Relaxed structures: SrTiO3

In SrTiO3, every Sr atom was replaced by Ca, Ba or Pb. Each began in the structure of SrTiO3, and the atoms and the lattice relaxed within its symmetry.

BaTiO3 (Pm-3m), held on the lattice of SrTiO3, relaxed in PBEsol (ABINIT):
{"group": "Pm-3m", "cell": {"a": 3.888}, "sites": [["Ba", "1a", 0, 0, 0], ["O", "3c", 0, 0.5, 0.5], ["Ti", "1b", 0.5, 0.5, 0.5]]}
